Relaxed structures: TiB

In TiB, every Ti atom was replaced by Nb or Hf. Each began in the structure of TiB, and the atoms and the lattice relaxed within its symmetry.

NbB (Pnma), relaxed in BEEF-vdW (VASP):
{"group": "Pnma", "cell": {"a": 6.161, "b": 3.176, "c": 4.695}, "sites": [["B", "4c", 0.0315, 0.25, 0.6011], ["Nb", "4c", 0.1752, 0.25, 0.1233]]}

NbB (Pnma), relaxed in LDA (GPAW):
{"group": "Pnma", "cell": {"a": 6.066, "b": 3.132, "c": 4.626}, "sites": [["B", "4c", 0.0314, 0.25, 0.6007], ["Nb", "4c", 0.175, 0.25, 0.123]]}

HfB (Pnma), relaxed in r2SCAN (VASP):
{"group": "Pnma", "cell": {"a": 6.516, "b": 3.214, "c": 4.916}, "sites": [["B", "4c", 0.0292, 0.25, 0.5944], ["Hf", "4c", 0.1779, 0.25, 0.1253]]}

HfB (Pnma), relaxed in PBEsol (Quantum ESPRESSO):
{"group": "Pnma", "cell": {"a": 6.487, "b": 3.202, "c": 4.895}, "sites": [["B", "4c", 0.0292, 0.25, 0.5939], ["Hf", "4c", 0.1776, 0.25, 0.125]]}

HfB (Pnma), relaxed in BEEF-vdW (VASP):
{"group": "Pnma", "cell": {"a": 6.534, "b": 3.221, "c": 4.933}, "sites": [["B", "4c", 0.0292, 0.25, 0.5941], ["Hf", "4c", 0.1777, 0.25, 0.1252]]}

HfB (Pnma), relaxed in LDA (GPAW):
{"group": "Pnma", "cell": {"a": 6.434, "b": 3.175, "c": 4.861}, "sites": [["B", "4c", 0.029, 0.25, 0.5928], ["Hf", "4c", 0.1773, 0.25, 0.1247]]}

HfB (Pnma), relaxed in optB88-vdW (SIESTA):
{"group": "Pnma", "cell": {"a": 6.529, "b": 3.228, "c": 4.933}, "sites": [["B", "4c", 0.0299, 0.25, 0.595], ["Hf", "4c", 0.1774, 0.25, 0.1253]]}

HfB (Pnma), held on the lattice of TiB, relaxed in r2SCAN (VASP):
{"group": "Pnma", "cell": {"a": 6.111, "b": 3.049, "c": 4.562}, "sites": [["B", "4c", 0.0304, 0.25, 0.5985], ["Hf", "4c", 0.1756, 0.25, 0.1196]]}

HfB (Pnma), held on the lattice of TiB, relaxed in PBEsol (Quantum ESPRESSO):
{"group": "Pnma", "cell": {"a": 6.06, "b": 3.033, "c": 4.527}, "sites": [["B", "4c", 0.0302, 0.25, 0.5979], ["Hf", "4c", 0.1747, 0.25, 0.1186]]}

HfB (Pnma), held on the lattice of TiB, relaxed in BEEF-vdW (VASP):
{"group": "Pnma", "cell": {"a": 6.109, "b": 3.05, "c": 4.559}, "sites": [["B", "4c", 0.0303, 0.25, 0.5984], ["Hf", "4c", 0.1754, 0.25, 0.1193]]}

HfB (Pnma), held on the lattice of TiB, relaxed in LDA (GPAW):
{"group": "Pnma", "cell": {"a": 6.011, "b": 3.008, "c": 4.493}, "sites": [["B", "4c", 0.0298, 0.25, 0.5965], ["Hf", "4c", 0.1741, 0.25, 0.1181]]}
